Relaxed structures: VW3O8

The W and V atoms of VW3O8 were arranged in different patterns on the sites that they share. All patterns used one cell of 24 atoms with 8 of these sites, and the atoms and the lattice relaxed.

VW3O8 (Pmmm), relaxed in PBEsol (VASP):
{"group": "Pmmm", "cell": {"a": 5.458, "b": 6.846, "c": 6.904}, "sites": [["O", "2q", 0, 0, 0.2105], ["O", "2r", 0, 0.5, 0.2748], ["O", "2s", 0.5, 0, 0.2228], ["O", "2t", 0.5, 0.5, 0.2938], ["O", "4y", 0.2559, 0.2913, 0], ["O", "4z", 0.2466, 0.2164, 0.5], ["V", "1e", 0, 0.5, 0], ["V", "1f", 0.5, 0.5, 0], ["W", "1c", 0, 0, 0.5], ["W", "1d", 0.5, 0, 0.5], ["W", "2i", 0.2681, 0, 0], ["W", "2l", 0.2319, 0.5, 0.5]]}
